Computed properties of Li2SbNbS6 (R3)

Li2SbNbS6 was derived from Li2TaNbS6 (R3; itself made from LiTaO3 by substitution) by replacing Ta by Sb.

Method
We optimised the atoms and lattice with plane-wave PBE in GPAW, keeping the symmetry. We then ran the hybrid HSE06@PBE (GPAW) on the result. For comparison we relaxed it with the machine-learned potential SevenNet-l3i5.

Computing times, on virtual CPUs of a shared server
Method | k-points | One run
PBE (GPAW) | 6×6×6 | 7.5 min on 2 CPUs
HSE06@PBE (GPAW) | 3×3×3 | 1.8 min on 2 CPUs
SevenNet-l3i5 | n/a | under 1 s on 1 CPU
One run is the wall time to compute the 10-atom cell from scratch, at fixed geometry with those k-points, plus any analysis of its bands, orbitals and charges, which differs between methods.

A machine-learned potential finds that this structure, once disturbed, distorts and gains at least 39 meV per atom. The HSE06@PBE k-mesh misses a band edge, which was reached by a step of 0.13 eV along the PBE bands. The formation energy's elemental references include the S8 molecule.

Structure
data_Li2SbNbS6
_symmetry_space_group_name_H-M 'R3'
_symmetry_Int_Tables_number 146
_cell_length_a 6.382
_cell_length_b 6.382
_cell_length_c 17.135
_cell_angle_alpha 90
_cell_angle_beta 90
_cell_angle_gamma 120
loop_
_atom_site_label
_atom_site_fract_x
_atom_site_fract_y
_atom_site_fract_z
Li1 0 0 0.6997
Li2 0 0 0.2058
S1 0.3108 0.3307 0.1045
S2 0.0293 0.3637 0.2694
Nb1 0 0 0.4999
Sb1 0 0 0.9965

Li has 6 S at 2.48 to 2.69 Å; Nb has 6 S at 2.33 to 2.62 Å; Sb has 6 S at 2.45 to 2.76 Å.

Properties
Band gap (eV): PBE gives 0.22, HSE06@PBE gives 0.70
Formation energy (eV/atom): PBE gives −0.640, SevenNet-l3i5 gives −0.627
Volume per atom (Å³): PBE gives 20.15, SevenNet-l3i5 gives 20.15

Stability
At 0 K, SevenNet-l3i5 finds almost no stiffness against one strain.